Relaxed structures from a DFT study of Gd on La's site in La2O3 (P-3m1)

They can include metastable forms and reference structures, such as a clean host or a free molecule. Learned potentials proposed many of the starting structures, and made any amorphous part.

A periodic cell (GdLa23O36), relaxed in r2SCAN:
60
Lattice="7.8705 0 -6.1266 -3.9353 6.8161 -6.1266 3.9353 6.8161 6.1266" pbc="T T T"
O 1.96 5.697 -8.301
O 5.902 5.682 -8.297
O 3.937 9.09 -8.332
La 3.924 4.554 -7.645
La 5.884 7.949 -7.638
La 1.978 7.97 -7.637
O 7.855 0.072 -6.124
O 1.974 3.431 -6.144
O 5.976 3.377 -6.127
O -0.019 6.826 -6.103
O 3.941 6.831 -6.147
O 7.876 6.792 -6.104
O 1.985 10.216 -6.146
O 5.888 10.218 -6.145
La 3.959 2.267 -4.611
La -1.973 5.697 -4.61
La 1.963 5.676 -4.611
La 5.932 5.661 -4.616
La -0.026 9.071 -4.616
La 3.936 9.088 -4.603
La 7.878 9.083 -4.61
La 5.904 12.527 -4.615
Gd 7.87 2.269 -4.532
O 5.963 1.176 -3.967
O -0.006 4.546 -3.969
O 3.951 4.546 -3.969
O 7.881 4.47 -3.969
O 5.909 7.944 -3.955
O -2.033 7.981 -3.969
O 1.963 7.951 -3.955
O 3.938 11.366 -3.953
O 7.861 11.37 -3.967
O 0.001 2.271 -2.214
O 3.941 2.274 -2.172
O 1.974 5.671 -2.166
O 5.924 5.676 -2.176
O 9.84 5.675 -2.172
O -0.012 9.072 -2.176
O 3.936 9.089 -2.161
O 7.878 9.098 -2.164
O 1.955 12.501 -2.164
La 1.947 1.156 -1.494
La 0 4.513 -1.494
La 3.949 4.55 -1.519
La 7.884 4.529 -1.511
La 1.967 7.944 -1.512
La 5.911 7.953 -1.513
La 9.867 7.963 -1.495
La 0.001 11.344 -1.52
La 3.927 11.368 -1.509
O 1.919 3.362 -0.01
O 3.949 6.799 -0.012
O 7.888 6.831 0.025
O 1.944 10.221 -0.011
La 1.957 5.664 1.515
La 5.904 5.689 1.517
La 3.935 9.086 1.501
O 3.933 4.527 2.158
O 1.968 7.942 2.158
O 5.913 7.959 2.157

A periodic cell (GdLa23O36, charge +2), relaxed in r2SCAN:
60
Lattice="7.8705 0 -6.1266 -3.9353 6.8161 -6.1266 3.9353 6.8161 6.1266" pbc="T T T"
O 1.898 5.734 -8.383
O 5.889 5.684 -8.36
O 3.902 9.077 -8.431
La 3.904 4.589 -7.69
La 5.855 7.918 -7.646
La 2.035 7.937 -7.495
O 5.881 3.563 -6.193
O 3.912 6.839 -6.188
O 1.946 10.132 -6.153
O 2.061 3.443 -6.055
O 7.852 6.796 -6.121
O 0.062 6.891 -6.13
O 5.793 10.208 -6.085
O 7.319 0.462 -5.677
La 3.938 2.331 -4.761
O 6.312 1.04 -4.697
Gd 8.125 2.442 -4.557
La 1.987 5.636 -4.561
La -1.939 5.66 -4.595
La 5.943 5.664 -4.629
La 0.032 9.046 -4.585
La 7.854 9.064 -4.626
La 5.75 12.305 -4.632
La 3.915 9.055 -4.53
O 7.843 11.383 -4.06
O -0.023 4.546 -3.961
O 3.96 4.535 -3.957
O 7.946 4.566 -3.955
O -1.986 7.953 -3.988
O 1.986 7.902 -3.888
O 5.889 7.938 -3.942
O 3.787 11.32 -3.855
O 4.125 2.197 -2.368
O 0.03 2.235 -2.16
O 5.911 5.653 -2.177
O 7.836 9.12 -2.162
O 2 5.609 -2.111
O 9.895 5.723 -2.075
O -0.02 9.037 -2.129
O 3.941 9.088 -2.073
O 1.845 12.605 -1.974
La 2.115 1.259 -1.584
La -0.03 4.532 -1.482
La 4.006 4.499 -1.537
La 7.873 4.541 -1.518
La 1.969 7.898 -1.464
La 5.899 7.918 -1.506
La 9.802 8.032 -1.52
La -0.017 11.242 -1.516
La 3.868 11.383 -1.46
O 7.766 6.732 0.037
O 1.958 10.232 -0.009
O 1.956 3.293 0.057
O 3.969 6.763 0.063
La 2.023 5.713 1.541
La 5.851 5.728 1.54
La 3.944 9.09 1.516
O 3.94 4.5 2.228
O 1.962 7.974 2.162
O 5.951 8.006 2.151

A periodic cell (GdLa23O36, charge -2), relaxed in r2SCAN:
60
Lattice="7.8705 0 -6.1266 -3.9353 6.8161 -6.1266 3.9353 6.8161 6.1266" pbc="T T T"
O 3.926 9.093 -8.369
O 1.951 5.712 -8.347
O 5.903 5.701 -8.279
La 1.983 7.984 -7.664
La 3.922 4.611 -7.627
La 5.871 7.981 -7.615
O 3.867 6.907 -6.21
O 5.869 10.217 -6.162
O 5.989 3.357 -6.144
O 1.982 3.517 -6.102
O -0.024 6.822 -6.105
O 7.866 6.82 -6.105
O 1.906 10.169 -6.119
La 3.979 2.291 -4.659
La 5.911 12.504 -4.663
Gd 7.873 2.204 -4.581
La -1.975 5.696 -4.609
La 1.963 5.673 -4.606
La 7.849 8.981 -4.554
La -0.029 9.07 -4.618
La 3.882 9.121 -4.641
La 6.044 5.698 -4.548
O 5.964 1.155 -4.006
O 7.917 4.343 -4.042
O 3.949 4.556 -3.983
O 5.77 7.994 -3.998
O 3.922 11.385 -3.988
O 7.869 11.373 -3.976
O -0.006 4.569 -3.942
O 1.948 7.944 -3.925
O -2.024 7.973 -3.945
O 0.002 2.263 -2.239
O 3.931 2.25 -2.224
O 0.004 9.062 -2.162
O 3.945 9.096 -2.164
O 1.97 12.498 -2.211
O 5.801 5.58 -2.135
O 9.98 5.629 -2.142
O 1.949 5.666 -2.142
O 7.851 9.229 -2.128
La 7.906 4.631 -1.601
La 5.989 7.875 -1.587
La 9.776 7.928 -1.576
La 1.933 1.152 -1.52
La -0.022 4.485 -1.468
La 3.895 4.508 -1.496
La 1.997 7.942 -1.489
La 0.049 11.319 -1.493
La 3.941 11.36 -1.535
O 1.895 3.266 -0.06
O 2.023 10.26 -0.058
O 0.05 0.052 0.032
O 3.946 6.798 -0.018
O 7.9 6.809 -0.017
La 5.864 5.685 1.469
La 3.99 9.123 1.451
La 1.881 5.739 1.575
O 3.925 4.515 2.15
O 2.078 8.035 2.103
O 5.937 7.956 2.105

A periodic cell (GdLa23O36, charge -1, atomic moments summing to 0.5 μB), relaxed in r2SCAN:
60
Lattice="7.8705 0 -6.1266 -3.9353 6.8161 -6.1266 3.9353 6.8161 6.1266" pbc="T T T"
O 1.879 5.649 -8.278
O 5.99 5.634 -8.279
O 3.927 9.166 -8.333
La 3.932 4.626 -7.693
La 2.034 7.939 -7.673
La 5.822 7.921 -7.678
O 5.879 10.203 -6.153
O 7.859 0.122 -6.099
O 1.956 3.421 -6.126
O 6.024 3.358 -6.115
O -0.029 6.822 -6.088
O 3.944 6.833 -6.13
La 3.937 2.279 -4.628
La 5.953 5.646 -4.633
La -2.016 5.737 -4.568
La 1.958 5.668 -4.63
La 0.007 9.075 -4.631
La 3.946 9.091 -4.62
La 7.881 9.05 -4.632
La 5.956 12.552 -4.571
Gd 7.856 2.22 -4.518
O 5.901 1.219 -3.977
O -0.007 4.542 -3.981
O 7.9 4.465 -3.97
O 3.959 4.551 -3.98
O 1.979 7.944 -3.959
O 5.912 7.931 -3.956
O -1.974 8.042 -3.986
O 7.87 11.284 -3.999
O 3.94 11.366 -3.954
O 0.021 2.261 -2.224
O 3.952 2.269 -2.173
O 1.994 5.666 -2.183
O 5.929 5.681 -2.189
O 9.856 5.689 -2.155
O -0.011 9.056 -2.17
O 3.94 9.068 -2.169
O 7.881 9.106 -2.162
O 1.939 12.495 -2.15
La 1.969 1.155 -1.479
La 0.034 4.492 -1.478
La 3.966 4.536 -1.523
La 7.894 4.548 -1.492
La 1.965 7.936 -1.514
La 5.923 7.955 -1.512
La 9.877 7.987 -1.476
La -0.007 11.316 -1.498
La 3.901 11.344 -1.493
O 1.956 3.369 -0.028
O 5.933 3.419 -0.009
O 0.04 6.761 0.044
O 3.958 6.785 -0.011
O 7.884 6.842 0.021
O 1.943 10.186 -0.033
La 1.962 5.657 1.523
La 5.908 5.677 1.518
La 3.944 9.089 1.498
O 3.94 4.528 2.179
O 1.983 7.936 2.168
O 5.913 7.946 2.164

A periodic cell (GdLa23O36, charge +1, atomic moments summing to 0.9 μB), relaxed in r2SCAN:
60
Lattice="7.8705 0 -6.1266 -3.9353 6.8161 -6.1266 3.9353 6.8161 6.1266" pbc="T T T"
O 1.919 5.764 -8.378
O 3.871 9.046 -8.421
O 5.887 5.719 -8.346
La 3.925 4.572 -7.665
La 5.857 7.951 -7.626
La 1.999 7.947 -7.503
O 5.836 3.63 -6.249
O 3.901 6.857 -6.15
O 2.044 3.454 -6.08
O 7.858 6.801 -6.093
O 0.045 6.858 -6.099
O 1.961 10.161 -6.14
O 5.794 10.222 -6.111
O 6.123 1.142 -4.682
La 3.941 2.312 -4.696
Gd 8.045 2.334 -4.564
La -1.959 5.689 -4.601
La 1.972 5.655 -4.556
La 5.927 5.659 -4.625
La 0.003 9.068 -4.566
La 7.873 9.06 -4.595
La 5.824 12.401 -4.636
La 3.931 9.075 -4.538
O 7.912 4.494 -3.979
O 7.843 11.364 -4.016
O -0.014 4.547 -3.943
O 3.943 4.535 -3.94
O 1.973 7.932 -3.893
O 5.901 7.943 -3.938
O -1.987 7.982 -3.933
O 3.871 11.349 -3.888
O 4.053 2.221 -2.283
O -0.012 2.27 -2.157
O 5.899 5.648 -2.193
O 1.98 5.64 -2.11
O 9.846 5.712 -2.085
O -0.015 9.073 -2.112
O 3.942 9.096 -2.091
O 7.874 9.087 -2.139
O 1.915 12.546 -2.071
La 2.021 1.22 -1.539
La 3.97 4.521 -1.519
La 7.85 4.523 -1.515
La -0.049 4.551 -1.479
La 1.971 7.926 -1.466
La 5.91 7.911 -1.497
La -0.01 11.312 -1.501
La 3.912 11.382 -1.477
La 9.838 8.002 -1.441
O 1.942 3.271 0.048
O 7.703 6.718 0.004
O 3.954 6.768 0.034
O 1.97 10.225 0.016
O 0.055 0.133 0.059
La 5.874 5.715 1.538
La 3.927 9.099 1.528
La 1.981 5.696 1.551
O 3.918 4.521 2.218
O 1.967 7.954 2.181
O 5.924 8 2.164

A periodic cell (GdLa23O36, charge -1, atomic moments summing to 0.5 μB), relaxed in r2SCAN:
60
Lattice="7.8705 0 -6.1266 -3.9353 6.8161 -6.1266 3.9353 6.8161 6.1266" pbc="T T T"
O 1.973 5.676 -8.352
O 3.942 9.061 -8.379
O 5.922 5.665 -8.318
La 3.942 4.563 -7.665
La 1.995 7.95 -7.68
La 5.89 7.941 -7.654
O 6.014 3.331 -6.157
O 3.914 6.845 -6.212
O 1.957 10.163 -6.153
O 5.895 10.181 -6.184
O 1.998 3.449 -6.147
O -0.006 6.804 -6.134
La 3.99 2.259 -4.666
La 3.925 9.078 -4.655
La 5.922 12.485 -4.668
Gd 7.878 2.196 -4.587
La -1.953 5.672 -4.637
La 1.988 5.653 -4.636
La 6.012 5.652 -4.606
La -0.013 9.048 -4.64
La 7.887 9.002 -4.604
O 5.978 1.133 -4.015
O 7.921 4.36 -4.037
O 0.015 4.535 -3.99
O 3.97 4.527 -4.016
O 1.972 7.926 -3.968
O 5.849 7.95 -4.005
O -2.015 7.952 -3.986
O 3.945 11.348 -3.999
O 7.883 11.342 -4.011
O 0.029 2.245 -2.257
O 3.956 2.236 -2.235
O 1.979 5.644 -2.191
O 5.872 5.592 -2.183
O 9.944 5.62 -2.178
O 0.014 9.035 -2.193
O 3.962 9.066 -2.187
O 7.89 9.149 -2.173
O 1.98 12.475 -2.215
La 7.917 4.55 -1.589
La 5.969 7.885 -1.586
La 9.851 7.924 -1.568
La 3.949 11.339 -1.554
La 1.962 1.128 -1.537
La 0.011 4.474 -1.512
La 3.93 4.498 -1.533
La 2.002 7.915 -1.528
La 0.05 11.295 -1.53
O 1.954 3.301 -0.084
O 2.006 10.215 -0.073
O 0.038 0.057 -0.003
O 0.021 6.775 -0.009
O 3.969 6.773 -0.045
O 7.916 6.785 -0.033
La 3.991 9.082 1.444
La 1.941 5.675 1.524
La 5.9 5.661 1.465
O 3.95 4.496 2.128
O 5.95 7.933 2.098
O 2.059 7.969 2.101

A periodic cell (GdLa23O36, charge -1, atomic moments summing to 0.5 μB), relaxed in r2SCAN:
60
Lattice="7.8705 0 -6.1266 -3.9353 6.8161 -6.1266 3.9353 6.8161 6.1266" pbc="T T T"
O 2.055 5.644 -8.251
O 5.924 5.656 -8.286
O 3.952 9.066 -8.311
La 1.948 7.946 -7.651
La 3.961 4.53 -7.605
La 5.884 7.933 -7.62
O 5.894 10.13 -6.162
O 6.103 3.35 -6.097
O 1.997 3.417 -6.116
O -0.009 6.817 -6.089
O 3.988 6.795 -6.108
O 7.904 6.769 -6.067
O 2.013 10.193 -6.131
Gd 7.914 2.277 -4.551
La 1.994 5.638 -4.603
La 5.967 5.64 -4.58
La -1.976 5.698 -4.6
La 3.953 9.033 -4.593
La -0.005 9.055 -4.608
La 7.893 9.077 -4.579
La 3.964 2.198 -4.539
La 5.866 12.564 -4.546
O 6.038 1.21 -3.952
O 3.988 4.535 -3.951
O 0 4.553 -3.978
O 3.967 11.264 -3.951
O 7.864 11.365 -3.962
O 7.91 4.469 -3.909
O 1.977 7.918 -3.943
O 5.936 7.923 -3.909
O -2.002 7.968 -3.946
O 0.02 2.272 -2.227
O 1.996 5.655 -2.16
O 0.004 9.04 -2.17
O 3.938 2.351 -2.113
O 5.951 5.677 -2.137
O 9.858 5.662 -2.117
O 3.948 9.076 -2.125
O 7.914 9.088 -2.124
O 1.899 12.437 -2.112
La 1.984 1.119 -1.507
La 0.029 4.491 -1.478
La 7.896 4.489 -1.467
La 3.984 4.576 -1.474
La 1.985 7.928 -1.492
La 5.935 7.96 -1.469
La 9.919 7.954 -1.453
La -0.013 11.292 -1.482
La 3.955 11.408 -1.524
O 0.018 0.153 0.03
O 3.935 6.806 -0.01
O 1.911 10.18 0.028
O 1.887 3.359 0.051
O 7.899 6.822 0.058
La 3.924 9.095 1.493
La 1.974 5.652 1.553
La 5.968 5.692 1.582
O 3.949 4.508 2.172
O 1.976 7.926 2.192
O 5.85 7.978 2.155

A periodic cell (GdLa23O36, charge -2), relaxed in r2SCAN:
60
Lattice="7.8705 0 -6.1266 -3.9353 6.8161 -6.1266 3.9353 6.8161 6.1266" pbc="T T T"
O 1.933 5.733 -8.366
O 3.926 9.096 -8.354
O 5.893 5.722 -8.284
La 1.97 7.99 -7.673
La 3.92 4.619 -7.627
La 5.872 7.989 -7.6
O 5.861 3.433 -6.197
O 3.833 6.897 -6.204
O 1.965 3.542 -6.086
O -0.021 6.834 -6.098
O 7.842 6.814 -6.098
O -3.857 6.909 -6.053
O 1.875 10.16 -6.094
O 5.885 10.219 -6.149
La 3.959 2.315 -4.653
La 5.907 12.523 -4.662
Gd 7.907 2.189 -4.563
La -1.976 5.706 -4.603
La 1.956 5.69 -4.593
La 7.823 9.003 -4.561
La -0.025 9.08 -4.602
La 3.871 9.13 -4.645
La 6.002 5.689 -4.545
O 7.89 4.345 -4.055
O 5.959 1.185 -4.025
O 3.922 4.567 -3.953
O 5.753 7.986 -4.008
O 3.908 11.4 -4.006
O 7.863 11.388 -3.997
O -0.013 4.578 -3.926
O -2.013 7.984 -3.915
O 1.947 7.957 -3.906
O -0.023 2.276 -2.226
O 3.916 2.257 -2.216
O 3.941 9.116 -2.168
O 7.808 9.236 -2.153
O 1.956 12.511 -2.211
O 5.798 5.572 -2.115
O 1.927 5.674 -2.119
O 9.977 5.653 -2.117
O 0.008 9.069 -2.138
La 7.903 4.632 -1.597
La 5.964 7.879 -1.591
La 9.741 7.961 -1.589
La 1.912 1.161 -1.523
La -0.05 4.501 -1.462
La 3.873 4.516 -1.485
La 2.002 7.947 -1.479
La 0.046 11.316 -1.49
La 3.929 11.38 -1.544
O 2.042 10.289 -0.068
O 1.88 3.252 -0.043
O 3.933 6.808 -0.025
O 7.886 6.841 -0.029
La 5.849 5.701 1.477
La 3.97 9.142 1.464
La 1.871 5.742 1.577
O 2.051 8.045 2.089
O 5.917 7.972 2.101
O 3.913 4.526 2.158

A periodic cell (GdLa23O36, charge -2), relaxed in r2SCAN:
60
Lattice="7.8705 0 -6.1266 -3.9353 6.8161 -6.1266 3.9353 6.8161 6.1266" pbc="T T T"
O 1.966 5.73 -8.263
O 3.957 9.077 -8.311
O 5.873 5.673 -8.249
La 3.897 4.528 -7.612
La 1.973 8.017 -7.613
La 5.914 7.951 -7.605
O 6.01 3.264 -6.163
O 2.008 10.221 -6.159
O 5.981 10.255 -6.194
O 7.861 0.085 -6.132
O 1.987 3.445 -6.139
O 7.864 6.787 -6.093
O -0.116 6.877 -6.148
O 3.929 6.851 -6.105
La 3.967 2.209 -4.642
La -1.968 5.698 -4.587
La 5.874 5.749 -4.554
La -0.091 9.081 -4.646
La 7.93 9.125 -4.638
La 5.904 12.526 -4.591
Gd 7.876 2.282 -4.545
La 2.065 5.696 -4.54
La 3.905 8.994 -4.529
O 4.003 4.415 -4.029
O 7.869 4.463 -3.961
O -0.006 4.562 -3.98
O 1.824 7.994 -3.995
O 6.01 8.056 -3.994
O 5.978 1.167 -3.931
O -2.051 7.969 -3.918
O 3.953 11.369 -3.941
O 7.86 11.392 -3.922
O -0.008 2.251 -2.277
O 3.926 2.28 -2.172
O 9.858 5.675 -2.216
O -0.006 9.077 -2.178
O 7.892 9.093 -2.153
O 1.939 12.509 -2.212
O 1.88 5.554 -2.099
O 6.067 5.652 -2.146
O 3.892 9.229 -2.091
La 4.003 4.659 -1.597
La 2.034 7.864 -1.575
La 5.819 7.937 -1.579
La 1.938 1.159 -1.517
La -0.057 4.47 -1.465
La 7.936 4.497 -1.481
La 9.867 7.954 -1.516
La 0.005 11.334 -1.544
La 3.927 11.439 -1.476
O 3.964 6.795 -0.042
O 1.932 10.332 0.046
O 1.747 3.255 0.074
O 7.972 6.769 0.073
La 1.911 5.662 1.483
La 5.915 5.652 1.481
La 3.956 9.117 1.461
O 3.91 4.532 2.106
O 1.992 7.937 2.108
O 5.91 7.936 2.109

A periodic cell (GdLa47O72), relaxed in r2SCAN:
120
Lattice="-11.8058 -6.8161 0 0 -13.6322 0 -7.8705 0 12.2532" pbc="T T T"
O -11.81 -20.367 0.009
O -9.901 -17.082 0.004
O -5.905 -17.038 0.002
O -11.803 -13.646 0.024
O -7.869 -13.632 0.005
O -3.922 -13.624 0.024
O -1.895 -10.263 0.009
O -9.838 -10.224 0.004
O -5.902 -10.223 0.005
O -7.884 -6.81 0.023
O -3.935 -6.82 0.003
O -1.963 -3.407 0.002
La -9.854 -14.786 1.512
La -5.904 -14.77 1.51
La -11.805 -11.358 1.51
La -7.87 -11.36 1.518
La -3.91 -11.366 1.512
La -5.9 -7.954 1.509
La -1.947 -7.971 1.511
La -9.845 -7.929 1.512
La -7.896 -4.551 1.511
La -3.935 -4.544 1.514
La -1.961 -1.111 1.51
Gd -11.807 -18.178 1.598
O -11.803 -15.984 2.159
O -7.88 -15.911 2.162
O -9.839 -12.505 2.172
O -5.894 -12.494 2.172
O -1.9 -12.458 2.16
O -11.806 -9.076 2.161
O -7.876 -9.083 2.172
O -3.924 -9.094 2.161
O -5.91 -5.678 2.168
O -1.966 -5.688 2.168
O -9.906 -5.642 2.159
O -3.929 -2.267 2.169
O -11.806 -18.177 3.922
O -13.761 -14.774 3.95
O -9.849 -14.774 3.952
O -5.907 -14.771 3.956
O -11.807 -11.354 3.955
O -7.87 -11.36 3.965
O -3.924 -11.367 3.952
O -5.896 -7.955 3.955
O -13.774 -7.94 3.95
O -9.838 -7.939 3.951
O -7.883 -4.551 3.951
O -3.936 -4.544 3.958
La -13.761 -19.307 4.62
La -11.805 -15.92 4.619
La -7.874 -15.906 4.614
La -13.773 -12.497 4.615
La -9.841 -12.498 4.616
La -5.897 -12.497 4.617
La -11.806 -9.084 4.615
La -7.871 -9.083 4.617
La -3.93 -9.091 4.614
La -9.852 -5.674 4.619
La -5.906 -5.68 4.615
La -3.933 -2.27 4.616
O -13.76 -17.045 6.122
O -15.732 -13.637 6.125
O -11.808 -13.63 6.129
O -7.875 -13.645 6.122
O -13.773 -10.215 6.127
O -9.846 -10.212 6.122
O -5.889 -10.222 6.122
O -15.741 -6.82 6.13
O -11.808 -6.804 6.122
O -7.866 -6.816 6.13
O -9.849 -3.416 6.122
O -5.911 -3.413 6.125
La -15.746 -18.18 7.649
La -13.768 -14.763 7.644
La -9.837 -14.76 7.649
La -15.739 -11.36 7.639
La -11.8 -11.357 7.647
La -7.871 -11.359 7.627
La -13.779 -7.952 7.645
La -9.83 -7.955 7.65
La -5.902 -7.958 7.647
La -7.867 -4.55 7.643
La -5.907 -1.132 7.646
La -11.806 -4.544 7.651
O -15.733 -15.904 8.302
O -11.802 -15.902 8.306
O -13.77 -12.491 8.303
O -9.839 -12.494 8.293
O -5.903 -12.497 8.292
O -15.747 -9.089 8.302
O -11.808 -9.081 8.304
O -7.868 -9.088 8.294
O -13.776 -5.68 8.305
O -9.837 -5.683 8.305
O -5.897 -5.684 8.301
O -7.873 -2.279 8.303
O -7.87 -11.358 10.041
O -15.747 -18.173 10.099
O -17.704 -14.776 10.099
O -13.769 -14.764 10.095
O -9.831 -14.762 10.1
O -15.738 -11.359 10.09
O -11.799 -11.353 10.1
O -13.779 -7.952 10.096
O -9.835 -7.96 10.102
O -17.718 -7.949 10.1
O -11.806 -4.544 10.097
O -7.866 -4.549 10.095
La -15.733 -15.903 10.749
La -7.871 -2.278 10.75
La -17.736 -19.295 10.77
La -11.797 -15.901 10.753
La -17.702 -12.504 10.751
La -13.766 -12.489 10.752
La -9.809 -12.479 10.771
La -15.751 -9.086 10.751
La -11.81 -9.082 10.75
La -7.867 -9.119 10.772
La -13.779 -5.675 10.753
La -9.838 -5.687 10.752

A periodic cell (GdLa47O72, charge +2), relaxed in r2SCAN:
120
Lattice="-11.8058 -6.8161 0 0 -13.6322 0 -7.8705 0 12.2532" pbc="T T T"
O -11.79 -13.595 0.003
O -7.874 -13.596 0.005
O -7.898 -6.798 -0.001
O -9.957 -17.045 0.107
O -3.901 -13.566 0.144
O -5.842 -10.255 0.084
O -1.961 -3.378 0.066
O -1.931 -10.249 0.162
O -0.875 -12.965 0.686
La -4.022 -11.296 1.419
Gd -11.609 -17.912 1.507
La -9.815 -14.698 1.54
La -5.901 -14.733 1.525
La -11.8 -11.36 1.542
La -7.879 -11.335 1.541
La -1.968 -7.962 1.526
La -5.914 -7.935 1.526
La -3.955 -4.583 1.53
La -7.874 -4.522 1.523
La -2.029 -1.336 1.451
La -9.816 -7.935 1.563
O -9.891 -5.604 2.13
O -7.87 -15.882 2.168
O -11.766 -15.824 2.202
O -9.832 -12.456 2.223
O -5.92 -12.459 2.191
O -11.801 -9.087 2.185
O -7.873 -9.068 2.191
O -3.964 -9.07 2.173
O -5.928 -5.673 2.184
O -1.97 -5.676 2.182
O -3.981 -2.317 2.182
O -11.979 -18.201 3.754
O -3.773 -11.443 3.792
O -13.803 -7.795 3.822
O -13.782 -14.772 3.965
O -9.83 -14.744 4.002
O -5.897 -14.74 3.964
O -11.818 -11.333 4.003
O -7.856 -11.336 4.007
O -9.846 -7.907 3.96
O -5.897 -7.944 3.979
O -7.902 -4.529 3.966
O -3.94 -4.541 3.983
La -11.815 -15.909 4.62
La -7.862 -15.879 4.618
La -13.781 -12.498 4.619
La -5.854 -12.469 4.609
La -7.879 -9.057 4.638
La -3.926 -9.12 4.598
La -11.84 -9.041 4.605
La -5.921 -5.669 4.629
La -9.912 -5.628 4.574
La -3.927 -2.246 4.618
La -9.836 -12.467 4.659
La -13.764 -19.296 4.869
O -15.72 -20.418 6.128
O -13.77 -17.062 6.124
O -9.972 -17.099 6.082
O -11.837 -13.659 6.149
O -15.728 -13.644 6.139
O -5.789 -10.255 6.098
O -9.855 -10.156 6.135
O -13.784 -10.087 6.114
O -11.83 -6.755 6.084
O -7.886 -6.793 6.138
O -5.893 -3.373 6.126
O -7.829 -13.62 6.159
La -13.773 -14.715 7.627
La -9.868 -14.747 7.638
La -7.86 -11.362 7.634
La -15.765 -11.321 7.63
La -11.802 -11.307 7.624
La -9.813 -7.953 7.626
La -5.862 -7.933 7.628
La -7.886 -4.58 7.608
La -5.943 -1.118 7.633
La -15.742 -18.132 7.682
La -13.804 -7.958 7.697
La -11.785 -4.525 7.695
O -9.848 -12.475 8.249
O -15.71 -15.871 8.331
O -11.818 -15.888 8.327
O -5.887 -12.476 8.315
O -13.777 -12.437 8.274
O -15.785 -9.052 8.326
O -7.836 -9.086 8.273
O -11.808 -9.043 8.315
O -13.773 -5.67 8.309
O -9.845 -5.696 8.326
O -5.901 -5.668 8.287
O -7.912 -2.294 8.263
O -15.745 -18.128 10.121
O -17.691 -14.766 10.096
O -9.85 -14.751 10.125
O -13.752 -14.708 10.106
O -7.871 -11.353 10.093
O -15.747 -11.323 10.089
O -11.81 -11.315 10.101
O -13.796 -7.956 10.133
O -9.82 -7.973 10.108
O -17.774 -7.921 10.111
O -7.883 -4.563 10.066
O -11.787 -4.53 10.127
La -17.675 -19.27 10.721
La -11.83 -15.903 10.739
La -17.706 -12.488 10.745
La -9.866 -12.456 10.73
La -13.802 -12.447 10.723
La -7.841 -9.07 10.732
La -11.814 -9.038 10.742
La -7.894 -2.332 10.685
La -15.694 -15.849 10.758
La -15.806 -9.057 10.756
La -13.775 -5.66 10.759
La -9.828 -5.708 10.764
O -13.787 -17.027 12.229
O -17.708 -10.205 12.248
O -19.54 -6.923 12.176
O -11.819 -6.807 12.252

A periodic cell (GdLa47O72, charge -1, atomic moments summing to 0.5 μB), relaxed in r2SCAN:
120
Lattice="-11.8058 -6.8161 0 0 -13.6322 0 -7.8705 0 12.2532" pbc="T T T"
O -11.801 -20.356 0.014
O -11.795 -13.635 0.008
O -3.915 -13.621 0.009
O -7.877 -6.806 0.016
La -9.893 -14.754 1.544
La -5.91 -14.763 1.504
La -11.798 -11.408 1.543
La -3.895 -11.361 1.505
La -7.84 -11.345 1.512
La -9.84 -7.931 1.503
La -5.883 -7.949 1.506
La -1.897 -7.944 1.542
La -7.896 -4.544 1.505
La -3.95 -4.527 1.509
La -1.952 -1.118 1.507
Gd -11.805 -18.209 1.587
O -11.796 -16.047 2.127
O -7.876 -15.908 2.14
O -9.763 -12.465 2.15
O -11.798 -9.076 2.141
O -3.916 -9.094 2.139
O -2.03 -5.652 2.144
O -5.878 -12.495 2.169
O -1.903 -12.466 2.161
O -7.867 -9.07 2.166
O -5.912 -5.677 2.165
O -9.893 -5.645 2.156
O -3.927 -2.253 2.165
O -11.801 -18.175 3.927
O -3.922 -11.376 3.949
O -13.773 -7.932 3.947
O -9.824 -7.928 3.943
O -7.868 -4.561 3.947
O -13.829 -14.815 3.967
O -9.77 -14.815 3.97
O -5.892 -14.77 3.951
O -7.865 -11.36 3.977
O -11.799 -11.277 3.971
O -5.901 -7.951 3.95
O -3.926 -4.543 3.969
La -13.753 -19.295 4.619
La -11.8 -15.872 4.574
La -7.846 -15.921 4.613
La -13.722 -12.527 4.574
La -9.878 -12.527 4.576
La -5.902 -12.502 4.614
La -11.797 -9.057 4.612
La -7.874 -9.087 4.613
La -3.95 -9.102 4.614
La -9.846 -5.659 4.613
La -5.888 -5.684 4.615
La -3.92 -2.274 4.616
O -13.765 -17.054 6.138
O -7.853 -13.653 6.141
O -15.74 -13.639 6.14
O -11.804 -13.633 6.13
O -13.768 -10.195 6.142
O -9.838 -10.193 6.137
O -5.891 -10.223 6.123
O -15.736 -6.819 6.132
O -11.8 -6.792 6.119
O -7.859 -6.816 6.137
O -9.834 -3.429 6.134
O -5.9 -3.419 6.126
La -15.734 -18.178 7.647
La -13.764 -14.765 7.629
La -9.826 -14.762 7.633
La -15.731 -11.361 7.625
La -7.869 -11.36 7.611
La -11.795 -11.349 7.633
La -13.776 -7.953 7.641
La -7.868 -4.556 7.647
La -11.796 -4.538 7.638
La -5.906 -1.13 7.647
La -9.819 -7.959 7.652
La -5.896 -7.951 7.651
O -15.731 -15.903 8.304
O -11.793 -15.899 8.297
O -13.764 -12.491 8.291
O -9.837 -12.493 8.279
O -5.894 -12.493 8.286
O -15.746 -9.086 8.3
O -11.802 -9.073 8.305
O -7.858 -9.087 8.297
O -13.766 -5.681 8.303
O -9.836 -5.688 8.312
O -5.894 -5.68 8.307
O -7.867 -2.285 8.306
O -7.867 -11.362 10.025
O -15.734 -18.17 10.089
O -17.695 -14.772 10.102
O -13.76 -14.764 10.082
O -9.816 -14.759 10.089
O -15.729 -11.357 10.079
O -11.796 -11.348 10.086
O -13.779 -7.951 10.089
O -9.832 -7.963 10.105
O -17.72 -7.947 10.096
O -7.866 -4.55 10.095
O -11.801 -4.536 10.086
La -11.784 -15.894 10.741
La -13.761 -12.491 10.74
La -15.754 -9.087 10.744
La -13.77 -5.675 10.748
La -17.728 -19.287 10.765
La -15.728 -15.898 10.754
La -17.695 -12.498 10.758
La -9.809 -12.47 10.759
La -11.807 -9.079 10.754
La -7.86 -9.124 10.778
La -9.839 -5.689 10.762
La -7.868 -2.292 10.756
O -17.757 -17.102 12.223
O -13.774 -17.029 12.243
O -15.714 -13.621 12.233
O -9.763 -10.29 12.237
O -17.691 -10.214 12.234
O -13.76 -10.218 12.248
O -11.823 -6.809 12.226
O -9.841 -3.396 12.236
